Relaxed structures: W2CoB2

Hydrostatic pressure was applied to W2CoB2. The atoms and the lattice relaxed at each pressure.

W2CoB2 (Immm), at 2 GPa, relaxed in PBEsol (VASP):
{"group": "Immm", "cell": {"a": 3.158, "b": 4.52, "c": 7.036}, "sites": [["B", "4h", 0, 0.2074, 0.5], ["Co", "2a", 0, 0, 0], ["W", "4j", 0, 0.5, 0.2013]]}

W2CoB2 (Immm), at 4 GPa, relaxed in PBEsol (VASP):
{"group": "Immm", "cell": {"a": 3.153, "b": 4.512, "c": 7.023}, "sites": [["B", "4h", 0, 0.2074, 0.5], ["Co", "2a", 0, 0, 0], ["W", "4j", 0, 0.5, 0.2014]]}

W2CoB2 (Immm), at 6 GPa, relaxed in PBEsol (VASP):
{"group": "Immm", "cell": {"a": 3.147, "b": 4.504, "c": 7.011}, "sites": [["B", "4h", 0, 0.2075, 0.5], ["Co", "2a", 0, 0, 0], ["W", "4j", 0, 0.5, 0.2015]]}
